Crystal record: Au2AgPd5In2 (Pm)

This crystal was derived from AuAg3In (R3m; itself made from Ag4In by substitution) by replacing 83.3% of the Ag by Pd in an ordered pattern.

We optimised the atoms and lattice with plane-wave PBEsol in Quantum ESPRESSO, keeping the symmetry. We then ran LAK (VASP) on the result. For comparison we relaxed it with the machine-learned potential SevenNet-l3i5.

Computing times, on virtual CPUs of a shared server
Method | k-points | One run
PBEsol (Quantum ESPRESSO) | 11×6×3 | 10 min on 8 CPUs
LAK (VASP) | 11×6×3 | not given
SevenNet-l3i5 | n/a | under 1 s on 1 CPU
One run is the wall time to compute the 10-atom cell from scratch, at fixed geometry with those k-points, plus any analysis of its bands, orbitals and charges, which differs between methods.

The density of states is a broadened average over interpolated bands, and can be 20% or more from the value at the Fermi level itself. The k-mesh alone changes the proportions of a cell here by 2.4%, so axial ratios and single lattice constants are uncertain by about that much.

The crystal is monoclinic (Pm). Its primitive cell in JSON:
{"lattice_angstrom": [[-1.4849, 2.572, 0.0], [4.4071, 2.5444, -0.0162], [-1.4388, -0.8307, -10.8809]], "species": ["Pd", "Pd", "Pd", "Pd", "Pd", "Ag", "In", "In", "Au", "Au"], "fractional": [[0.5, 0.1069, 0.8032], [0.0, 0.5976, 0.806], [0.0, 0.1996, 0.602], [0.5, 0.8993, 0.1933], [0.0, 0.3959, 0.1946], [0.5, 0.7011, 0.604], [0.0, 0.9997, 0.9977], [0.5, 0.5002, 0.0012], [0.0, 0.8006, 0.3979], [0.5, 0.2991, 0.4]]}

Property | Method and value
Formation energy (eV/atom) | PBEsol gives −0.163, SevenNet-l3i5 gives −0.176
Volume per atom (Å³) | PBEsol gives 16.45, SevenNet-l3i5 gives 17.56
Bulk modulus (GPa) | SevenNet-l3i5 gives 111
Density of states within 0.4 eV of E_F (states/eV per atom) | PBEsol gives 0.46, LAK gives 0.38

It has no band gap in PBEsol.

At 0 K, SevenNet-l3i5 finds no imaginary vibration in a supercell of 80 atoms. Its PBEsol energy of mixing from AuAg3In and AuPd3In in the R3m structure is −39 meV/atom.